Relaxed structures: Au3Cu

In Au3Cu, one Au atom in 24 was replaced by Sc, Hf or Ta. All runs used one cell of 32 atoms, in which the atoms and the lattice relaxed.

Sc substituting for Au in Au3Cu (Pm-3m), 1 in 24, relaxed in r2SCAN:
{"group": "P4/mmm", "cell": {"a": 8.076, "c": 7.96}, "sites": [["Au", "1b", 0, 0, 0.5], ["Au", "1c", 0.5, 0.5, 0], ["Au", "1d", 0.5, 0.5, 0.5], ["Au", "2e", 0, 0.5, 0.5], ["Au", "2f", 0, 0.5, 0], ["Au", "8s", 0, 0.2488, 0.245], ["Au", "8t", 0.2496, 0.5, 0.2526], ["Cu", "4j", 0.2542, 0.2542, 0], ["Cu", "4k", 0.2497, 0.2497, 0.5], ["Sc", "1a", 0, 0, 0]]}

Sc substituting for Au in Au3Cu (Pm-3m), 1 in 24, relaxed in PBEsol:
{"group": "P4/mmm", "cell": {"a": 7.984, "c": 7.925}, "sites": [["Au", "1b", 0, 0, 0.5], ["Au", "1c", 0.5, 0.5, 0], ["Au", "1d", 0.5, 0.5, 0.5], ["Au", "2e", 0, 0.5, 0.5], ["Au", "2f", 0, 0.5, 0], ["Au", "8s", 0, 0.2489, 0.2461], ["Au", "8t", 0.2497, 0.5, 0.2522], ["Cu", "4j", 0.2536, 0.2536, 0], ["Cu", "4k", 0.2496, 0.2496, 0.5], ["Sc", "1a", 0, 0, 0]]}

Sc substituting for Au in Au3Cu (Pm-3m), 1 in 24, relaxed in r2SCAN+D3(BJ)-ATM:
{"group": "P4/mmm", "cell": {"a": 8.047, "c": 7.95}, "sites": [["Au", "1b", 0, 0, 0.5], ["Au", "1c", 0.5, 0.5, 0], ["Au", "1d", 0.5, 0.5, 0.5], ["Au", "2e", 0, 0.5, 0.5], ["Au", "2f", 0, 0.5, 0], ["Au", "8s", 0, 0.2488, 0.2451], ["Au", "8t", 0.2497, 0.5, 0.2525], ["Cu", "4j", 0.2541, 0.2541, 0], ["Cu", "4k", 0.2496, 0.2496, 0.5], ["Sc", "1a", 0, 0, 0]]}

Sc substituting for Au in Au3Cu (Pm-3m), 1 in 24, relaxed in HSE06:
{"group": "P4/mmm", "cell": {"a": 8.093, "c": 8.003}, "sites": [["Au", "1b", 0, 0, 0.5], ["Au", "1c", 0.5, 0.5, 0], ["Au", "1d", 0.5, 0.5, 0.5], ["Au", "2e", 0, 0.5, 0.5], ["Au", "2f", 0, 0.5, 0], ["Au", "8s", 0, 0.2489, 0.2454], ["Au", "8t", 0.2496, 0.5, 0.2525], ["Cu", "4j", 0.2546, 0.2546, 0], ["Cu", "4k", 0.25, 0.25, 0.5], ["Sc", "1a", 0, 0, 0]]}

Hf substituting for Au in Au3Cu (Pm-3m), 1 in 24, relaxed in r2SCAN:
{"group": "P4/mmm", "cell": {"a": 8.079, "c": 7.969}, "sites": [["Au", "1b", 0, 0, 0.5], ["Au", "1c", 0.5, 0.5, 0], ["Au", "1d", 0.5, 0.5, 0.5], ["Au", "2e", 0, 0.5, 0.5], ["Au", "2f", 0, 0.5, 0], ["Au", "8s", 0, 0.2495, 0.2444], ["Au", "8t", 0.2499, 0.5, 0.2528], ["Cu", "4j", 0.253, 0.253, 0], ["Cu", "4k", 0.2494, 0.2494, 0.5], ["Hf", "1a", 0, 0, 0]]}

Hf substituting for Au in Au3Cu (Pm-3m), 1 in 24, relaxed in PBEsol:
{"group": "P4/mmm", "cell": {"a": 7.987, "c": 7.937}, "sites": [["Au", "1b", 0, 0, 0.5], ["Au", "1c", 0.5, 0.5, 0], ["Au", "1d", 0.5, 0.5, 0.5], ["Au", "2e", 0, 0.5, 0.5], ["Au", "2f", 0, 0.5, 0], ["Au", "8s", 0, 0.2497, 0.246], ["Au", "8t", 0.2499, 0.5, 0.2524], ["Cu", "4j", 0.2525, 0.2525, 0], ["Cu", "4k", 0.2496, 0.2496, 0.5], ["Hf", "1a", 0, 0, 0]]}

Hf substituting for Au in Au3Cu (Pm-3m), 1 in 24, relaxed in r2SCAN+D3(BJ)-ATM:
{"group": "P4/mmm", "cell": {"a": 8.057, "c": 7.947}, "sites": [["Au", "1b", 0, 0, 0.5], ["Au", "1c", 0.5, 0.5, 0], ["Au", "1d", 0.5, 0.5, 0.5], ["Au", "2e", 0, 0.5, 0.5], ["Au", "2f", 0, 0.5, 0], ["Au", "8s", 0, 0.2495, 0.2447], ["Au", "8t", 0.25, 0.5, 0.2528], ["Cu", "4j", 0.2528, 0.2528, 0], ["Cu", "4k", 0.2494, 0.2494, 0.5], ["Hf", "1a", 0, 0, 0]]}

Hf substituting for Au in Au3Cu (Pm-3m), 1 in 24, relaxed in HSE06:
{"group": "P4/mmm", "cell": {"a": 8.093, "c": 8.016}, "sites": [["Au", "1b", 0, 0, 0.5], ["Au", "1c", 0.5, 0.5, 0], ["Au", "1d", 0.5, 0.5, 0.5], ["Au", "2e", 0, 0.5, 0.5], ["Au", "2f", 0, 0.5, 0], ["Au", "8s", 0, 0.2495, 0.2445], ["Au", "8t", 0.2498, 0.5, 0.253], ["Cu", "4j", 0.2539, 0.2539, 0], ["Cu", "4k", 0.2496, 0.2496, 0.5], ["Hf", "1a", 0, 0, 0]]}

Ta substituting for Au in Au3Cu (Pm-3m), 1 in 24, relaxed in r2SCAN:
{"group": "P4/mmm", "cell": {"a": 8.061, "c": 7.959}, "sites": [["Au", "1b", 0, 0, 0.5], ["Au", "1c", 0.5, 0.5, 0], ["Au", "1d", 0.5, 0.5, 0.5], ["Au", "2e", 0, 0.5, 0.5], ["Au", "2f", 0, 0.5, 0], ["Au", "8s", 0, 0.2487, 0.2419], ["Au", "8t", 0.2498, 0.5, 0.2528], ["Cu", "4j", 0.2488, 0.2488, 0], ["Cu", "4k", 0.2477, 0.2477, 0.5], ["Ta", "1a", 0, 0, 0]]}

Ta substituting for Au in Au3Cu (Pm-3m), 1 in 24, relaxed in PBEsol:
{"group": "P4/mmm", "cell": {"a": 7.961, "c": 7.946}, "sites": [["Au", "1b", 0, 0, 0.5], ["Au", "1c", 0.5, 0.5, 0], ["Au", "1d", 0.5, 0.5, 0.5], ["Au", "2e", 0, 0.5, 0.5], ["Au", "2f", 0, 0.5, 0], ["Au", "8s", 0, 0.2489, 0.2436], ["Au", "8t", 0.2498, 0.5, 0.2523], ["Cu", "4j", 0.2488, 0.2488, 0], ["Cu", "4k", 0.2482, 0.2482, 0.5], ["Ta", "1a", 0, 0, 0]]}

Ta substituting for Au in Au3Cu (Pm-3m), 1 in 24, relaxed in r2SCAN+D3(BJ)-ATM:
{"group": "P4/mmm", "cell": {"a": 8.037, "c": 7.945}, "sites": [["Au", "1b", 0, 0, 0.5], ["Au", "1c", 0.5, 0.5, 0], ["Au", "1d", 0.5, 0.5, 0.5], ["Au", "2e", 0, 0.5, 0.5], ["Au", "2f", 0, 0.5, 0], ["Au", "8s", 0, 0.2487, 0.2423], ["Au", "8t", 0.2498, 0.5, 0.2527], ["Cu", "4j", 0.2489, 0.2489, 0], ["Cu", "4k", 0.2479, 0.2479, 0.5], ["Ta", "1a", 0, 0, 0]]}

Ta substituting for Au in Au3Cu (Pm-3m), 1 in 24, relaxed in HSE06:
{"group": "P4/mmm", "cell": {"a": 8.074, "c": 8.001}, "sites": [["Au", "1b", 0, 0, 0.5], ["Au", "1c", 0.5, 0.5, 0], ["Au", "1d", 0.5, 0.5, 0.5], ["Au", "2e", 0, 0.5, 0.5], ["Au", "2f", 0, 0.5, 0], ["Au", "8s", 0, 0.2488, 0.2407], ["Au", "8t", 0.2497, 0.5, 0.2534], ["Cu", "4j", 0.2506, 0.2506, 0], ["Cu", "4k", 0.2473, 0.2473, 0.5], ["Ta", "1a", 0, 0, 0]]}
